Relaxed structures: Sc4BiTe2Se

In Sc4BiTe2Se, every Bi atom was replaced by As or Sb. Each began in the structure of Sc4BiTe2Se, and the atoms and the lattice relaxed within its symmetry.

Sc4BiTe2Se (I4/mmm), relaxed in SOGGA (VASP):
{"group": "I4/mmm", "cell": {"a": 5.731, "c": 11.475}, "sites": [["Bi", "2a", 0, 0, 0], ["Sc", "4c", 0, 0.5, 0], ["Sc", "4e", 0, 0, 0.2689], ["Se", "2b", 0, 0, 0.5], ["Te", "4d", 0, 0.5, 0.25]]}

Sc4AsTe2Se (I4/mmm), relaxed in PBEsol (VASP):
{"group": "I4/mmm", "cell": {"a": 5.603, "c": 11.406}, "sites": [["As", "2a", 0, 0, 0], ["Sc", "4c", 0, 0.5, 0], ["Sc", "4e", 0, 0, 0.2299], ["Se", "2b", 0, 0, 0.5], ["Te", "4d", 0, 0.5, 0.25]]}

Sc4AsTe2Se (I4/mmm), relaxed in SOGGA (VASP):
{"group": "I4/mmm", "cell": {"a": 5.586, "c": 11.341}, "sites": [["As", "2a", 0, 0, 0], ["Sc", "4c", 0, 0.5, 0], ["Sc", "4e", 0, 0, 0.2314], ["Se", "2b", 0, 0, 0.5], ["Te", "4d", 0, 0.5, 0.25]]}

Sc4SbTe2Se (I4/mmm), relaxed in PBEsol (VASP):
{"group": "I4/mmm", "cell": {"a": 5.723, "c": 11.418}, "sites": [["Sb", "2a", 0, 0, 0], ["Sc", "4c", 0, 0.5, 0], ["Sc", "4e", 0, 0, 0.2614], ["Se", "2b", 0, 0, 0.5], ["Te", "4d", 0, 0.5, 0.25]]}

Sc4SbTe2Se (I4/mmm), relaxed in SOGGA (VASP):
{"group": "I4/mmm", "cell": {"a": 5.701, "c": 11.373}, "sites": [["Sb", "2a", 0, 0, 0], ["Sc", "4c", 0, 0.5, 0], ["Sc", "4e", 0, 0, 0.2614], ["Se", "2b", 0, 0, 0.5], ["Te", "4d", 0, 0.5, 0.25]]}
